Relaxed structures: Sc3GaAl2N6

One point defect at a time was put into Sc3GaAl2N6: Sc vacancy (site 2 of 2); Sc-on-Ga antisite. The perfect cell has 48 atoms. Its lattice was held, and the atoms relaxed.

A neutral Sc vacancy (site 2 of 2) in Sc3GaAl2N6 (P-3m1), 48-atom cell, spin-polarized, relaxed in r2SCAN (VASP):
{"group": "P-3m1", "cell": {"a": 6.134, "c": 14.815}, "sites": [["Al", "2d", "1/3", "2/3", 0.668], ["Al", "6i", 0.1611, 0.3222, 0.3394], ["Ga", "1a", 0, 0, 0], ["Ga", "3e", 0, 0.5, 0], ["N", "2c", 0, 0, 0.2581], ["N", "2d", "1/3", "2/3", 0.4108], ["N", "2d", "1/3", "2/3", 0.9199], ["N", "6i", 0.0011, 0.5006, 0.743], ["N", "6i", 0.1668, 0.3336, 0.0804], ["N", "6i", 0.171, 0.3419, 0.5943], ["Sc", "2d", "1/3", "2/3", 0.1718], ["Sc", "3f", 0, 0.5, 0.5], ["Sc", "6i", 0.1665, 0.333, 0.8311]]}

A neutral Sc vacancy (site 2 of 2) in Sc3GaAl2N6 (P-3m1), 48-atom cell, spin-polarized, relaxed in PBEsol (VASP) (doubtful):
{"group": "P-3m1", "cell": {"a": 6.116, "c": 14.73}, "sites": [["Al", "2d", "1/3", "2/3", 0.6668], ["Al", "6i", 0.161, 0.3221, 0.3398], ["Ga", "1a", 0, 0, 0], ["Ga", "3e", 0, 0.5, 0], ["N", "2c", 0, 0, 0.2577], ["N", "2d", "1/3", "2/3", 0.4111], ["N", "2d", "1/3", "2/3", 0.9194], ["N", "6i", 0.0006, 0.5003, 0.7438], ["N", "6i", 0.1667, 0.3335, 0.0807], ["N", "6i", 0.1718, 0.3435, 0.5937], ["Sc", "2d", "1/3", "2/3", 0.1719], ["Sc", "3f", 0, 0.5, 0.5], ["Sc", "6i", 0.1667, 0.3333, 0.8308]]}

A neutral Sc-on-Ga antisite in Sc3GaAl2N6 (P-3m1), 48-atom cell, relaxed in r2SCAN (VASP):
{"group": "P-3m1", "cell": {"a": 6.134, "c": 14.815}, "sites": [["Al", "2d", "1/3", "2/3", 0.6646], ["Al", "6i", 0.1665, 0.3331, 0.3354], ["Ga", "3e", 0, 0.5, 0], ["N", "2c", 0, 0, 0.2597], ["N", "2d", "1/3", "2/3", 0.4108], ["N", "2d", "1/3", "2/3", 0.921], ["N", "6i", 0.0013, 0.5006, 0.74], ["N", "6i", 0.1666, 0.3332, 0.589], ["N", "6i", 0.1683, 0.3366, 0.0843], ["Sc", "1a", 0, 0, 0], ["Sc", "1b", 0, 0, 0.5], ["Sc", "2d", "1/3", "2/3", 0.171], ["Sc", "3f", 0, 0.5, 0.5], ["Sc", "6i", 0.1671, 0.3341, 0.8292]]}

A neutral Sc-on-Ga antisite in Sc3GaAl2N6 (P-3m1), 48-atom cell, relaxed in PBEsol (VASP):
{"group": "P-3m1", "cell": {"a": 6.116, "c": 14.73}, "sites": [["Al", "2d", "1/3", "2/3", 0.6647], ["Al", "6i", 0.1665, 0.333, 0.3354], ["Ga", "3e", 0, 0.5, 0], ["N", "2c", 0, 0, 0.2591], ["N", "2d", "1/3", "2/3", 0.4113], ["N", "2d", "1/3", "2/3", 0.9209], ["N", "6i", 0.0012, 0.5006, 0.7406], ["N", "6i", 0.1666, 0.3332, 0.5885], ["N", "6i", 0.1678, 0.3357, 0.0847], ["Sc", "1a", 0, 0, 0], ["Sc", "1b", 0, 0, 0.5], ["Sc", "2d", "1/3", "2/3", 0.1711], ["Sc", "3f", 0, 0.5, 0.5], ["Sc", "6i", 0.167, 0.3339, 0.8294]]}
